Computed properties of Ba2NiP2 (I4/mmm)

This crystal was built from Ba2NiN2 (I4/mmm) by replacing N by P.

How was it computed?
Structure relaxed by r2SCAN in the program VASP. Also run on that structure: PBEsol+SOC (VASP). Relaxed separately: PBEsol (GPAW) and the machine-learned potential PET-OMat-S.

Computing times, on virtual CPUs of a shared Intel Xeon server
Method | k-points | One run
r2SCAN (VASP) | 8×8×8 | not given
PBEsol (GPAW) | 8×8×8 | 10 min on 8 CPUs
PBEsol+SOC (VASP) | 8×8×8 | not given
r2SCAN+rVV10 (VASP) | 8×8×8 | not given
mTASK (VASP) | 8×8×8 | not given
HSE06 (VASP) | 8×8×8 | not given
PET-OMat-S | n/a | under 1 s on 1 CPU
PBEsol+DMFT (w2dynamics) | 8×8×8 | not given
One run is the wall time to compute the 5-atom cell from scratch, at fixed geometry with those k-points, plus any analysis of its bands, orbitals and charges, which differs between methods. HSE06 (VASP) takes its exact exchange from every second k-point along each axis. DMFT's k-points and times are for primitive cells, which can have fewer atoms, and one run covers its bands and all the iterations of its loop.

r2SCAN tends to overstate a metal's moments. The formation energy's elemental references include orthorhombic P. The density of states is a broadened average over interpolated bands, and can be 20% or more from the value at the Fermi level itself. The spins were started parallel, and another order may lie lower.

Where are the atoms?
The crystal is tetragonal (I4/mmm). Its primitive cell in POSCAR format:
Ba2NiP2
1.0
-4.6339 0 0
0 4.6339 0
2.3169 -2.3169 -7.438
P Ni Ba
2 1 2
Direct
0.8583 0.8583 0.7167
0.1417 0.1417 0.2833
0 0 0
0.6407 0.6407 0.2813
0.3594 0.3594 0.7187

What does the calculation predict?
Formation energy (eV/atom): r2SCAN gives −0.837, PBEsol gives −0.613, PET-OMat-S gives −0.660
Spin moment per atom (μB): r2SCAN gives 0.39, PBEsol gives 0.17, PBEsol+SOC gives 0.22
Volume per atom (Å³): r2SCAN gives 31.94, PBEsol gives 30.07, PET-OMat-S gives 31.70
Density of states at E_F (states/eV per atom): r2SCAN gives 0.24, PBEsol gives 0.86, PBEsol+SOC gives 0.83

It has no band gap in r2SCAN, and the states at the Fermi level are mainly Ni d and P p. mTASK in the program VASP disagrees on the band gap, giving 0.52 eV. Dynamical mean-field theory (PBEsol+DMFT in w2dynamics; U = 8.9 eV and J = 0.93 eV on Ni d; a static U of 2 eV on P p) describes the paramagnet at 600 K. Such results depend on U and J, and some true Mott insulators stay metals. The paramagnet is a metal whose carriers scatter off the localised d electrons of Ni, so no mass enhancement is given. It has unscreened d moments of up to 1.0 μB.

What is known of its stability?
At 0 K, PET-OMat-S finds almost no stiffness against one strain.